Relaxed structures: In2AlGaSb3As

In In2AlGaSb3As, one In atom in 8 (next to 1 As and 3 Sb) was replaced by Si, Sn or Hg. All runs used one cell of 32 atoms, in which the atoms and the lattice relaxed.

In2AlGaSb3As (P1), relaxed in r2SCAN:
32
Lattice="-7.3173 -6.6091 -0.0131 -6.0021 2.2049 -7.5366 8.6334 -2.2022 -7.507" pbc="T T T"
Al 2.542 0.002 -14.968
In -1.223 -4.404 -13.197
As 1.391 0.003 -12.777
In -5.361 -4.403 -11.366
In 1.956 -2.2 -11.352
Sb -2.601 -4.404 -10.75
Sb -2.602 0.002 -10.751
Sb 4.716 -2.202 -10.736
Ga -2.036 -6.607 -9.377
Ga -9.354 -4.404 -9.392
Ga -2.037 -2.201 -9.378
Sb -6.751 -4.405 -8.861
Sb 0.567 -6.609 -8.846
Sb 0.567 -2.202 -8.847
Al -6.091 -2.202 -7.46
Al 1.226 -4.405 -7.445
Al 1.226 0.001 -7.446
Sb -10.746 -4.405 -7.158
Sb -3.428 -6.609 -7.143
Sb 3.889 -4.406 -7.13
Sb -3.429 -2.203 -7.144
In -2.539 -4.405 -5.675
In 4.779 -2.202 -5.661
In -2.539 0.001 -5.676
As 0.076 -4.405 -5.255
As -7.242 -2.201 -5.27
As 0.075 0.002 -5.256
In -6.677 -4.404 -3.844
In 0.64 -2.201 -3.831
Sb -3.917 -4.406 -3.229
Ga -3.352 -2.203 -1.856
Sb -0.749 -2.204 -1.325

In2AlGaSb3As (P1), relaxed in PBEsol:
32
Lattice="-7.2952 -6.5754 -0.0129 -5.9848 2.1948 -7.5157 8.608 -2.1915 -7.4857" pbc="T T T"
Al 2.534 0.003 -14.926
In -1.216 -4.381 -13.155
As 1.386 0.004 -12.736
In -5.347 -4.379 -11.333
In 1.949 -2.188 -11.319
Sb -2.597 -4.382 -10.725
Sb 4.699 -2.191 -10.711
Sb -2.597 0.002 -10.726
Ga -2.029 -6.574 -9.35
Ga -9.325 -4.381 -9.365
Ga -2.03 -2.19 -9.351
Sb 0.567 -6.576 -8.827
Sb -6.73 -4.382 -8.842
Sb 0.566 -2.191 -8.828
Al 1.223 -4.383 -7.424
Al -6.074 -2.19 -7.439
Al 1.222 0.001 -7.425
Sb -3.418 -6.575 -7.124
Sb -10.714 -4.382 -7.139
Sb 3.878 -4.384 -7.11
Sb -3.419 -2.191 -7.125
In -2.527 -4.382 -5.654
In -2.528 0.002 -5.655
In 4.768 -2.191 -5.64
As 0.075 -4.382 -5.234
As -7.221 -2.189 -5.249
As 0.074 0.003 -5.235
In -6.659 -4.38 -3.832
In 0.637 -2.189 -3.818
Sb -3.908 -4.384 -3.224
Ga -3.341 -2.191 -1.851
Sb -0.746 -2.193 -1.327

Si substituting for In (next to 1 As and 3 Sb) in In2AlGaSb3As (P1), 1 in 8, relaxed in r2SCAN:
32
Lattice="-7.2811 -6.6003 -0.0163 -5.9857 2.213 -7.5189 8.5951 -2.2077 -7.4769" pbc="T T T"
Al 2.534 0.006 -14.93
In -1.235 -4.388 -13.168
As 1.39 -0.003 -12.746
In -5.396 -4.387 -11.36
In 1.957 -2.194 -11.325
Sb -2.625 -4.37 -10.728
Sb 4.696 -2.162 -10.653
Sb -2.656 -0.061 -10.709
Ga -9.311 -4.421 -9.442
Ga -2.003 -6.536 -9.328
Ga -2.002 -2.224 -9.302
Sb 0.613 -6.605 -8.842
Sb -6.721 -4.408 -8.839
Sb 0.611 -2.17 -8.806
Al -6.032 -6.564 -7.412
Al 1.167 -4.398 -7.434
Al -6.053 -2.237 -7.416
Sb -10.686 -4.393 -7.186
Sb 3.836 -4.397 -7.122
Sb -3.344 -6.482 -7.016
Sb -3.365 -2.31 -7.011
Si -2.559 -4.395 -5.656
In 4.763 -2.212 -5.614
In -2.531 0.02 -5.633
As -0.146 -4.409 -5.286
As -7.22 -2.183 -5.255
As 0.08 0 -5.233
In -6.629 -4.387 -3.883
In 0.563 -2.222 -3.831
Sb -3.827 -4.401 -3.35
Ga -3.313 -2.199 -1.875
Sb -0.712 -2.232 -1.281

Si substituting for In (next to 1 As and 3 Sb) in In2AlGaSb3As (P1), 1 in 8, relaxed in PBEsol:
32
Lattice="-7.2516 -6.5749 -0.0142 -5.9583 2.2032 -7.484 8.5617 -2.1986 -7.4472" pbc="T T T"
Al 2.527 0.007 -14.867
In -1.226 -4.371 -13.112
As 1.388 -0.004 -12.682
In -5.374 -4.369 -11.308
In 1.956 -2.188 -11.274
Sb -2.616 -4.349 -10.686
Sb -2.648 -0.065 -10.666
Sb 4.682 -2.152 -10.608
Ga -9.274 -4.408 -9.404
Ga -1.993 -6.506 -9.29
Ga -1.99 -2.216 -9.26
Sb 0.614 -6.579 -8.81
Sb -6.693 -4.393 -8.802
Sb 0.616 -2.161 -8.772
Al -6 -6.54 -7.379
Al 1.162 -4.381 -7.402
Al -6.023 -2.234 -7.382
Sb -10.639 -4.375 -7.154
Sb 3.822 -4.38 -7.095
Sb -3.323 -6.461 -6.983
Sb -3.347 -2.299 -6.977
Si -2.548 -4.378 -5.628
In 4.745 -2.207 -5.59
In -2.52 0.023 -5.608
As -0.144 -4.391 -5.256
As -7.19 -2.174 -5.223
As 0.08 -0.001 -5.205
In -6.598 -4.37 -3.865
In 0.556 -2.214 -3.813
Sb -3.812 -4.384 -3.333
Ga -3.297 -2.192 -1.868
Sb -0.707 -2.225 -1.275

Sn substituting for In (next to 1 As and 3 Sb) in In2AlGaSb3As (P1), 1 in 8, relaxed in r2SCAN:
32
Lattice="-7.3307 -6.6355 -0.0191 -6.0287 2.2243 -7.5658 8.6479 -2.2162 -7.5155" pbc="T T T"
Al 2.544 0.005 -15.013
In -1.245 -4.411 -13.235
As 1.389 0 -12.823
In -5.39 -4.439 -11.411
In 1.947 -2.204 -11.394
Sb -2.626 -4.416 -10.781
Sb -2.638 -0.013 -10.772
Sb 4.704 -2.195 -10.737
Ga -2.021 -6.612 -9.411
Ga -9.374 -4.444 -9.431
Ga -2.028 -2.22 -9.41
Sb 0.59 -6.642 -8.872
Sb -6.765 -4.423 -8.895
Sb 0.581 -2.204 -8.868
Al 1.228 -4.423 -7.486
Al -6.137 -2.217 -7.487
Al 1.204 0.013 -7.464
Sb -3.445 -6.659 -7.168
Sb -10.771 -4.412 -7.194
Sb -3.456 -2.172 -7.174
Sb 3.889 -4.422 -7.141
Sn -2.58 -4.412 -5.687
In -2.551 0.033 -5.664
In 4.796 -2.229 -5.644
As 0.072 -4.432 -5.273
As -7.272 -2.198 -5.294
As 0.071 -0.001 -5.268
In -6.722 -4.412 -3.892
In 0.627 -2.204 -3.841
Sb -3.957 -4.424 -3.201
Ga -3.343 -2.183 -1.856
Sb -0.73 -2.222 -1.317

Sn substituting for In (next to 1 As and 3 Sb) in In2AlGaSb3As (P1), 1 in 8, relaxed in PBEsol:
32
Lattice="-7.2991 -6.6099 -0.0173 -6.0002 2.2148 -7.5306 8.6127 -2.2081 -7.4855" pbc="T T T"
Al 2.538 0.004 -14.949
In -1.234 -4.394 -13.178
As 1.387 -0.002 -12.759
In -5.368 -4.421 -11.36
In 1.943 -2.197 -11.342
Sb -2.616 -4.397 -10.739
Sb 4.687 -2.187 -10.693
Sb -2.628 -0.017 -10.728
Ga -2.008 -6.584 -9.374
Ga -9.33 -4.431 -9.391
Ga -2.015 -2.214 -9.371
Sb -6.731 -4.407 -8.859
Sb 0.592 -6.618 -8.838
Sb 0.585 -2.195 -8.834
Al 1.222 -4.407 -7.456
Al -6.107 -2.212 -7.451
Al 1.203 0.012 -7.432
Sb -10.72 -4.394 -7.16
Sb -3.424 -6.64 -7.138
Sb 3.874 -4.405 -7.111
Sb -3.436 -2.157 -7.142
Sn -2.574 -4.396 -5.664
In 4.778 -2.223 -5.62
In -2.537 0.036 -5.637
As -7.239 -2.189 -5.26
As 0.067 -4.415 -5.245
As 0.073 -0.001 -5.237
In -6.689 -4.396 -3.872
In 0.62 -2.198 -3.822
Sb -3.939 -4.406 -3.184
Ga -3.327 -2.174 -1.848
Sb -0.724 -2.215 -1.312

Hg substituting for In (next to 1 As and 3 Sb) in In2AlGaSb3As (P1), 1 in 8, relaxed in r2SCAN:
32
Lattice="-7.3276 -6.584 -0.0258 -6.0165 2.1888 -7.5655 8.6138 -2.1731 -7.4998" pbc="T T T"
Al 2.5 0.012 -14.988
In -1.256 -4.37 -13.211
As 1.354 0.021 -12.794
In -5.388 -4.362 -11.399
In 1.917 -2.179 -11.367
Sb -2.629 -4.385 -10.764
Sb -2.618 0.024 -10.772
Sb 4.681 -2.185 -10.748
Ga -2.075 -6.578 -9.377
Ga -9.389 -4.358 -9.424
Ga -2.076 -2.177 -9.391
Sb 0.531 -6.566 -8.855
Sb -6.783 -4.384 -8.897
Sb 0.529 -2.193 -8.865
Al -6.106 -2.188 -7.496
Al 1.207 0 -7.464
Al 1.202 -4.376 -7.436
Sb -3.469 -6.53 -7.156
Sb -10.776 -4.402 -7.183
Sb -3.456 -2.241 -7.163
Sb 3.872 -4.362 -7.134
Hg -2.506 -4.381 -5.672
In 4.758 -2.142 -5.663
In -2.555 -0.039 -5.699
As 0.076 -4.374 -5.252
As -7.257 -2.202 -5.298
As 0.057 0.002 -5.268
In -6.68 -4.394 -3.855
In 0.644 -2.194 -3.843
Sb -3.92 -4.391 -3.277
Ga -3.365 -2.216 -1.88
Sb -0.761 -2.188 -1.345

Hg substituting for In (next to 1 As and 3 Sb) in In2AlGaSb3As (P1), 1 in 8, relaxed in PBEsol:
32
Lattice="-7.2968 -6.5558 -0.0254 -5.9894 2.1778 -7.5322 8.5756 -2.1611 -7.4669" pbc="T T T"
Al 2.488 0.013 -14.922
In -1.251 -4.35 -13.153
As 1.347 0.023 -12.73
In -5.362 -4.343 -11.344
In 1.909 -2.169 -11.314
Sb -2.617 -4.366 -10.718
Sb 4.66 -2.174 -10.705
Sb -2.605 0.025 -10.728
Ga -9.35 -4.337 -9.385
Ga -2.069 -2.166 -9.351
Ga -2.07 -6.551 -9.337
Sb -6.754 -4.365 -8.86
Sb 0.527 -6.535 -8.818
Sb 0.526 -2.184 -8.829
Al -6.079 -2.178 -7.465
Al 1.196 -4.356 -7.401
Al 1.203 -0.001 -7.432
Sb -10.729 -4.384 -7.151
Sb -3.453 -6.493 -7.119
Sb 3.855 -4.341 -7.103
Sb -3.438 -2.239 -7.126
In -2.543 -0.04 -5.677
Hg -2.491 -4.363 -5.649
In 4.738 -2.131 -5.642
As -7.226 -2.194 -5.268
As 0.065 -4.353 -5.221
As 0.055 0.003 -5.237
In -6.652 -4.375 -3.834
In 0.644 -2.182 -3.823
Sb -3.901 -4.372 -3.276
Ga -3.354 -2.21 -1.875
Sb -0.759 -2.178 -1.344
